Relaxed structures: InAs

In InAs, every As atom was replaced by N, P or Sb. Each began in the structure of InAs, and the atoms and the lattice relaxed within its symmetry.

InP (P63mc), held on the lattice of InAs, relaxed in PBEsol (VASP):
{"group": "P6_3mc", "cell": {"a": 4.298, "c": 7.061}, "sites": [["In", "2b", "1/3", "2/3", 0.0002], ["P", "2b", "1/3", "2/3", 0.3753]]}
